Monoclinic Ag2MgZrSeS3 from first principles

This crystal was derived from Li2MgZrSe4 (P2/m) by replacing 75% of the Se by S in an ordered pattern, then replacing Li by Ag.

VASP relaxed the cell in PBEsol, with PBE PAW potentials (Mg, S, Se, Zr_sv, Ag), a 520 eV cutoff, Gaussian smearing of 0.02 eV. That geometry also served for the hybrid HSE06 (VASP). A copy was also relaxed with the machine-learned potential PET-MAD-S 1.6.

Computing times, on virtual CPUs of a shared AMD EPYC server
Method | k-points | One run
PBEsol (VASP) | 4×7×4 | not given
r2SCAN (GPAW) | 4×7×4 | 3 min on 8 CPUs
TASK (VASP) | 4×7×4 | not given
HSEsol (VASP) | 3×4×3 | not given
HSE06 (VASP) | 3×4×3 | not given
PET-MAD-S 1.6 | n/a | under 1 s on 1 CPU
One run is the wall time to compute the 8-atom cell from scratch, at fixed geometry with those k-points, plus any analysis of its bands, orbitals and charges, which differs between methods. Semilocal runs correct the energies, forces and stresses of HSEsol (VASP) and HSE06 (VASP) for a coarse k-mesh, and a single run's time leaves them out.

An atom moved by 1.1 Å as the cell relaxed, so its bonds may not be those that it was built with. The cell's proportions changed by 41% as it relaxed. The formation energy's elemental references include the S8 molecule. The HSE06 k-mesh is coarse, which can put its gap about 0.05 eV off.

The crystal is monoclinic, Pm (No. 6), with a = 6.595 Å, b = 3.737 Å, c = 6.808 Å, β = 90.1°. Its sites are Ag 1a (0.979, 0, 0.012), 1b (0.642, 1/2, 0.922); Mg 1b (0.990, 1/2, 0.494); S 1a (0.161, 0, 0.308), 1a (0.816, 0, 0.702), 1b (0.311, 1/2, 0.737); Se 1b (0.640, 1/2, 0.296); Zr 1a (0.461, 0, 0.528).

At 0 K, PBEsol finds no imaginary vibration at the zone centre.

Band gap (eV): PBEsol gives 0.87, HSE06 gives 1.72
Formation energy (eV/atom): PBEsol gives −0.903, PET-MAD-S 1.6 gives −1.090
Volume per atom (Å³): PBEsol gives 20.97, PET-MAD-S 1.6 gives 21.52
Bulk modulus (GPa): PBEsol gives 45, PET-MAD-S 1.6 gives 60
Harmonic-mean electron mass (m_e): PBEsol gives 0.496, HSE06 gives 0.587

In PBEsol the gap is indirect; the valence edge is mainly Se p and S p; the conduction edge is mainly Zr d.